Relaxed structures: Zr2Pd9Ag

In Zr2Pd9Ag, one Pd atom in 18 (site 3 of 4) was replaced by Co, Ni or Zn. All runs used one cell of 24 atoms, in which the atoms and the lattice relaxed.

Zr2Pd9Ag (P4/mmm), relaxed in PBEsol:
{"group": "P4/mmm", "cell": {"a": 3.959, "c": 11.847}, "sites": [["Ag", "1a", 0, 0, 0], ["Pd", "1c", 0.5, 0.5, 0], ["Pd", "2e", 0, 0.5, 0.5], ["Pd", "2h", 0.5, 0.5, 0.3351], ["Pd", "4i", 0, 0.5, 0.1689], ["Zr", "2g", 0, 0, 0.3281]]}

Zr2Pd9Ag (P4/mmm), relaxed in r2SCAN:
{"group": "P4/mmm", "cell": {"a": 3.992, "c": 11.951}, "sites": [["Ag", "1a", 0, 0, 0], ["Pd", "1c", 0.5, 0.5, 0], ["Pd", "2e", 0, 0.5, 0.5], ["Pd", "2h", 0.5, 0.5, 0.3358], ["Pd", "4i", 0, 0.5, 0.1701], ["Zr", "2g", 0, 0, 0.328]]}

Co substituting for Pd (site 3 of 4) in Zr2Pd9Ag (P4/mmm), 1 in 18, spin-polarized, relaxed in PBEsol:
{"group": "I4mm", "cell": {"a": 5.583, "c": 23.608}, "sites": [["Ag", "4b", 0, 0.5, 0.0005], ["Co", "2a", 0, 0, 0.1674], ["Pd", "2a", 0, 0, 0.0004], ["Pd", "2a", 0, 0, 0.3321], ["Pd", "2a", 0, 0, 0.5011], ["Pd", "2a", 0, 0, 0.6674], ["Pd", "2a", 0, 0, 0.8316], ["Pd", "8c", 0.2471, 0.2471, 0.0857], ["Pd", "8c", 0.2479, 0.2479, 0.2484], ["Pd", "8c", 0.2498, 0.2498, 0.9155], ["Zr", "4b", 0, 0.5, 0.1644], ["Zr", "4b", 0, 0.5, 0.3358]]}

Co substituting for Pd (site 3 of 4) in Zr2Pd9Ag (P4/mmm), 1 in 18, spin-polarized, relaxed in r2SCAN:
{"group": "I4mm", "cell": {"a": 5.649, "c": 23.702}, "sites": [["Ag", "4b", 0, 0.5, 0.0005], ["Co", "2a", 0, 0, 0.1674], ["Pd", "2a", 0, 0, 0.0006], ["Pd", "2a", 0, 0, 0.3316], ["Pd", "2a", 0, 0, 0.501], ["Pd", "2a", 0, 0, 0.6675], ["Pd", "2a", 0, 0, 0.8312], ["Pd", "8c", 0.2469, 0.2469, 0.0863], ["Pd", "8c", 0.2482, 0.2482, 0.2483], ["Pd", "8c", 0.2499, 0.2499, 0.915], ["Zr", "4b", 0, 0.5, 0.1643], ["Zr", "4b", 0, 0.5, 0.3363]]}

Ni substituting for Pd (site 3 of 4) in Zr2Pd9Ag (P4/mmm), 1 in 18, relaxed in PBEsol:
{"group": "I4mm", "cell": {"a": 5.58, "c": 23.618}, "sites": [["Ag", "4b", 0, 0.5, 0.0006], ["Ni", "2a", 0, 0, 0.1675], ["Pd", "2a", 0, 0, 0.0002], ["Pd", "2a", 0, 0, 0.3322], ["Pd", "2a", 0, 0, 0.501], ["Pd", "2a", 0, 0, 0.6674], ["Pd", "2a", 0, 0, 0.8314], ["Pd", "8c", 0.247, 0.247, 0.0858], ["Pd", "8c", 0.2474, 0.2474, 0.2485], ["Pd", "8c", 0.2499, 0.2499, 0.9155], ["Zr", "4b", 0, 0.5, 0.1644], ["Zr", "4b", 0, 0.5, 0.3355]]}

Ni substituting for Pd (site 3 of 4) in Zr2Pd9Ag (P4/mmm), 1 in 18, relaxed in r2SCAN:
{"group": "I4mm", "cell": {"a": 5.627, "c": 23.813}, "sites": [["Ag", "4b", 0, 0.5, 0.0007], ["Ni", "2a", 0, 0, 0.1677], ["Pd", "2a", 0, 0, 0.0001], ["Pd", "2a", 0, 0, 0.3319], ["Pd", "2a", 0, 0, 0.5011], ["Pd", "2a", 0, 0, 0.6677], ["Pd", "2a", 0, 0, 0.8309], ["Pd", "8c", 0.2467, 0.2467, 0.0864], ["Pd", "8c", 0.2472, 0.2472, 0.2484], ["Pd", "8c", 0.2499, 0.2499, 0.915], ["Zr", "4b", 0, 0.5, 0.1645], ["Zr", "4b", 0, 0.5, 0.3355]]}

Zn substituting for Pd (site 3 of 4) in Zr2Pd9Ag (P4/mmm), 1 in 18, relaxed in PBEsol:
{"group": "I4mm", "cell": {"a": 5.643, "c": 23.315}, "sites": [["Ag", "4b", 0, 0.5, 0.0004], ["Pd", "2a", 0, 0, 0.0007], ["Pd", "2a", 0, 0, 0.332], ["Pd", "2a", 0, 0, 0.5014], ["Pd", "2a", 0, 0, 0.6673], ["Pd", "2a", 0, 0, 0.8309], ["Pd", "8c", 0.2473, 0.2473, 0.0862], ["Pd", "8c", 0.2479, 0.2479, 0.248], ["Pd", "8c", 0.2499, 0.2499, 0.9155], ["Zn", "2a", 0, 0, 0.1659], ["Zr", "4b", 0, 0.5, 0.1639], ["Zr", "4b", 0, 0.5, 0.3373]]}

Zn substituting for Pd (site 3 of 4) in Zr2Pd9Ag (P4/mmm), 1 in 18, relaxed in r2SCAN:
{"group": "I4mm", "cell": {"a": 5.695, "c": 23.463}, "sites": [["Ag", "4b", 0, 0.5, 0.0005], ["Pd", "2a", 0, 0, 0.0008], ["Pd", "2a", 0, 0, 0.3317], ["Pd", "2a", 0, 0, 0.5015], ["Pd", "2a", 0, 0, 0.6675], ["Pd", "2a", 0, 0, 0.8304], ["Pd", "8c", 0.247, 0.247, 0.0867], ["Pd", "8c", 0.2476, 0.2476, 0.2478], ["Pd", "8c", 0.2499, 0.2499, 0.9151], ["Zn", "2a", 0, 0, 0.1659], ["Zr", "4b", 0, 0.5, 0.1639], ["Zr", "4b", 0, 0.5, 0.3376]]}
